Relaxed structures: CoCuAl

In CoCuAl, every Cu atom was replaced by Ni or Ag. Each began in the structure of CoCuAl, and the atoms and the lattice relaxed within its symmetry.

CoCuAl (P3m1), spin-polarized, relaxed in PBE (VASP):
{"group": "P3m1", "cell": {"a": 2.666, "c": 6.093}, "sites": [["Al", "1b", "1/3", "2/3", 0.3434], ["Co", "1c", "2/3", "1/3", 0.6597], ["Cu", "1a", 0, 0, 0.997]]}

CoNiAl (P3m1), spin-polarized, relaxed in PBE (VASP):
{"group": "P3m1", "cell": {"a": 2.634, "c": 5.941}, "sites": [["Al", "1b", "1/3", "2/3", 0.3321], ["Co", "1c", "2/3", "1/3", 0.6671], ["Ni", "1a", 0, 0, 0.0008]]}

CoAgAl (P3m1), spin-polarized, relaxed in PBE (VASP):
{"group": "P3m1", "cell": {"a": 2.806, "c": 6.391}, "sites": [["Ag", "1a", 0, 0, 0.9962], ["Al", "1b", "1/3", "2/3", 0.3596], ["Co", "1c", "2/3", "1/3", 0.6442]]}

CoAgAl (P3m1), held on the lattice of CoCuAl, spin-polarized, relaxed in PBE (VASP):
{"group": "P3m1", "cell": {"a": 2.666, "c": 6.093}, "sites": [["Ag", "1a", 0, 0, 0.9973], ["Al", "1b", "1/3", "2/3", 0.3568], ["Co", "1c", "2/3", "1/3", 0.6459]]}
